Relaxed structures: CuAl2O4

In CuAl2O4, a fraction x of the Al atoms was replaced by Ga. Every composition used one cell of 14 atoms with 4 of these sites, and the atoms and the lattice relaxed.

CuAl2O4 (Fd-3m), spin-polarized, relaxed in SOGGA (VASP):
{"group": "Fd-3m", "origin": 2, "cell": {"a": 8.072}, "sites": [["Al", "16d", 0, 0, 0.5], ["Cu", "8a", 0.125, 0.125, 0.125], ["O", "32e", 0.0141, 0.0141, 0.7359]]}

Cu2Al3GaO8 (R-3m), spin-polarized, relaxed in PBEsol (our DFT code):
{"group": "R-3m", "cell": {"a": 5.712, "c": 14.319}, "sites": [["Al", "9e", 0, 0.5, 0], ["Cu", "6c", 0, 0, 0.1281], ["Ga", "3b", 0, 0, 0.5], ["O", "6c", 0, 0, 0.2654], ["O", "18h", 0.0306, 0.5153, 0.2574]]}

CuAlGaO4 (Imma), spin-polarized, relaxed in r2SCAN (our DFT code) (doubtful: the cells may differ in a second way, such as a distortion that only some of them made, so their differences needn't come from the stated change):
{"group": "Imma", "cell": {"a": 5.832, "b": 5.989, "c": 7.837}, "sites": [["Al", "4d", 0.25, 0.25, 0.75], ["Cu", "4e", 0, 0.25, 0.3597], ["Ga", "4a", 0, 0, 0], ["O", "8h", 0, 0.0397, 0.7486], ["O", "8i", 0.2221, 0.25, 0.9918]]}

CuAlGaO4 (Imma), spin-polarized, relaxed in PBEsol (our DFT code):
{"group": "Imma", "cell": {"a": 5.731, "b": 5.91, "c": 8.143}, "sites": [["Al", "4d", 0.25, 0.25, 0.75], ["Cu", "4e", 0, 0.25, 0.3673], ["Ga", "4a", 0, 0, 0], ["O", "8h", 0, 0.0343, 0.7573], ["O", "8i", 0.2306, 0.25, 0.9855]]}

CuAlGaO4 (Imma), spin-polarized, relaxed in SOGGA (VASP):
{"group": "Imma", "cell": {"a": 5.725, "b": 5.91, "c": 8.127}, "sites": [["Al", "4d", 0.25, 0.25, 0.75], ["Cu", "4e", 0, 0.25, 0.3666], ["Ga", "4a", 0, 0, 0], ["O", "8h", 0, 0.0345, 0.757], ["O", "8i", 0.2305, 0.25, 0.9857]]}

CuAlGaO4 (Imma), spin-polarized, relaxed in r2SCAN+D3(BJ)-ATM (our DFT code) (doubtful: the cells may differ in a second way, such as a distortion that only some of them made, so their differences needn't come from the stated change):
{"group": "Imma", "cell": {"a": 5.82, "b": 5.982, "c": 7.812}, "sites": [["Al", "4c", 0.25, 0.25, 0.25], ["Cu", "4e", 0, 0.25, 0.6405], ["Ga", "4a", 0, 0, 0], ["O", "8h", 0, 0.0399, 0.2516], ["O", "8i", 0.2222, 0.25, 0.0079]]}

CuAlGaO4 (Imma), spin-polarized, relaxed in HSE06 (our DFT code):
{"group": "Imma", "cell": {"a": 5.862, "b": 5.979, "c": 7.814}, "sites": [["Al", "4d", 0.25, 0.25, 0.75], ["Cu", "4e", 0, 0.25, 0.3654], ["Ga", "4a", 0, 0, 0], ["O", "8h", 0, 0.0393, 0.7481], ["O", "8i", 0.2207, 0.25, 0.9922]]}

Cu2AlGa3O8 (R-3m), spin-polarized, relaxed in HSE06 (our DFT code):
{"group": "R-3m", "cell": {"a": 5.913, "c": 14.021}, "sites": [["Al", "3a", 0, 0, 0], ["Cu", "6c", 0, 0, 0.3744], ["Ga", "9d", 0, 0.5, 0.5], ["O", "6c", 0, 0, 0.2412], ["O", "18h", 0.0395, 0.5197, 0.7518]]}

CuGa2O4 (Fd-3m), spin-polarized, relaxed in SOGGA (VASP):
{"group": "Fd-3m", "origin": 2, "cell": {"a": 8.32}, "sites": [["Cu", "8a", 0.125, 0.125, 0.125], ["Ga", "16d", 0, 0, 0.5], ["O", "32e", 0.0112, 0.0112, 0.7389]]}

CuGa2O4 (Fd-3m), spin-polarized, relaxed in r2SCAN+D3(BJ)-ATM (our DFT code) (doubtful: the cell's symmetry or starting geometry may have kept it from a lower structure):
{"group": "Fd-3m", "origin": 2, "cell": {"a": 8.305}, "sites": [["Cu", "8a", 0.125, 0.125, 0.125], ["Ga", "16d", 0, 0, 0.5], ["O", "32e", 0.0116, 0.0116, 0.7384]]}
